Relaxed structures: HfZr3O8

Biaxial strain was applied to HfZr3O8 in the (010) plane. Positive strain is tensile. Indices refer to the conventional cell of the ordered crystal (Pmm2). On the tetragonal axes of the simpler crystal in which Zr and Hf aren't told apart, (010) is of the type {100}. The atoms and the rest of the lattice relaxed, so that the only stress is the imposed one.

HfZr3O8 (Pmm2), +2% biaxial strain in the (010) plane, relaxed in PBE:
{"group": "Pmm2", "cell": {"a": 3.69, "b": 7.12, "c": 5.384}, "sites": [["Hf", "1d", 0.5, 0.5, 0.4938], ["O", "1a", 0, 0, 0.3142], ["O", "1a", 0, 0, 0.8137], ["O", "1b", 0, 0.5, 0.3153], ["O", "1b", 0, 0.5, 0.8128], ["O", "2h", 0.5, 0.2509, 0.686], ["O", "2h", 0.5, 0.2522, 0.1864], ["Zr", "1c", 0.5, 0, 0.4974], ["Zr", "2g", 0, 0.2506, 0.0038]]}

HfZr3O8 (Pmm2), +3% biaxial strain in the (010) plane, relaxed in PBE:
{"group": "Pmm2", "cell": {"a": 3.726, "b": 7.065, "c": 5.436}, "sites": [["Hf", "1d", 0.5, 0.5, 0.4905], ["O", "1a", 0, 0, 0.3171], ["O", "1a", 0, 0, 0.8174], ["O", "1b", 0, 0.5, 0.3184], ["O", "1b", 0, 0.5, 0.8173], ["O", "2h", 0.5, 0.2511, 0.6821], ["O", "2h", 0.5, 0.2525, 0.1836], ["Zr", "1c", 0.5, 0, 0.495], ["Zr", "2g", 0, 0.2505, 0.0065]]}

HfZr3O8 (Pmm2), +3% biaxial strain in the (010) plane, other dimensions held, relaxed in PBE:
{"group": "Pmm2", "cell": {"a": 3.726, "b": 7.233, "c": 5.436}, "sites": [["Hf", "1d", 0.5, 0.5, 0.4932], ["O", "1a", 0, 0, 0.3204], ["O", "1a", 0, 0, 0.8214], ["O", "1b", 0, 0.5, 0.3205], ["O", "1b", 0, 0.5, 0.8198], ["O", "2h", 0.5, 0.2511, 0.6787], ["O", "2h", 0.5, 0.2527, 0.1808], ["Zr", "1c", 0.5, 0, 0.4978], ["Zr", "2g", 0, 0.2508, 0.0039]]}
